Relaxed structures: MoWB4

In MoWB4, a fraction x of the W atoms was replaced by Re. Every composition used one cell of 12 atoms with 2 of these sites, and the atoms and the lattice relaxed.

MoWB4 (Cm), relaxed in r2SCAN (VASP):
{"group": "Cm", "cell": {"a": 5.223, "b": 3.013, "c": 7.189, "beta": 104.01}, "sites": [["B", "2a", 0.168, 0.5, 0.0039], ["B", "2a", 0.1816, 0, 0.5452], ["B", "2a", 0.3184, 0.5, 0.4547], ["B", "2a", 0.3322, 0, 0.9966], ["Mo", "2a", 0.4244, 0.5, 0.7733], ["W", "2a", 0.0761, 0, 0.2282]]}

MoWB4 (Cm), relaxed in PBEsol (GPAW):
{"group": "Cm", "cell": {"a": 5.198, "b": 2.999, "c": 7.165, "beta": 104.0}, "sites": [["B", "2a", 0.1678, 0.5, 0.0035], ["B", "2a", 0.1819, 0, 0.5461], ["B", "2a", 0.3184, 0.5, 0.4546], ["B", "2a", 0.332, 0, 0.9961], ["Mo", "2a", 0.4244, 0.5, 0.7733], ["W", "2a", 0.0761, 0, 0.2282]]}

ReMo2WB8 (Pm), relaxed in PBEsol (GPAW):
{"group": "Pm", "cell": {"a": 5.187, "b": 2.993, "c": 7.134, "beta": 103.99}, "sites": [["B", "1a", 0.1819, 0, 0.5469], ["B", "1a", 0.3322, 0, 0.9947], ["B", "1a", 0.6691, 0, 0.0052], ["B", "1a", 0.8176, 0, 0.4536], ["B", "1b", 0.168, 0.5, 0.0055], ["B", "1b", 0.3178, 0.5, 0.4525], ["B", "1b", 0.6826, 0.5, 0.5465], ["B", "1b", 0.83, 0.5, 0.9935], ["Mo", "1a", 0.9262, 0, 0.7735], ["Mo", "1b", 0.4222, 0.5, 0.7715], ["Re", "1a", 0.0777, 0, 0.2317], ["W", "1b", 0.576, 0.5, 0.2286]]}

ReMoB4 (Cm), relaxed in r2SCAN (VASP):
{"group": "Cm", "cell": {"a": 5.206, "b": 3.004, "c": 7.131, "beta": 104.09}, "sites": [["B", "2a", 0.1691, 0.5, 0.0074], ["B", "2a", 0.1823, 0, 0.5471], ["B", "2a", 0.3173, 0.5, 0.452], ["B", "2a", 0.3307, 0, 0.992], ["Mo", "2a", 0.424, 0.5, 0.7716], ["Re", "2a", 0.0771, 0, 0.2319]]}

ReMoB4 (Cm), relaxed in PBEsol (GPAW):
{"group": "Cm", "cell": {"a": 5.18, "b": 2.989, "c": 7.103, "beta": 104.08}, "sites": [["B", "2a", 0.1691, 0.5, 0.0075], ["B", "2a", 0.1824, 0, 0.5474], ["B", "2a", 0.3172, 0.5, 0.4516], ["B", "2a", 0.3307, 0, 0.9918], ["Mo", "2a", 0.4241, 0.5, 0.7717], ["Re", "2a", 0.0771, 0, 0.2318]]}
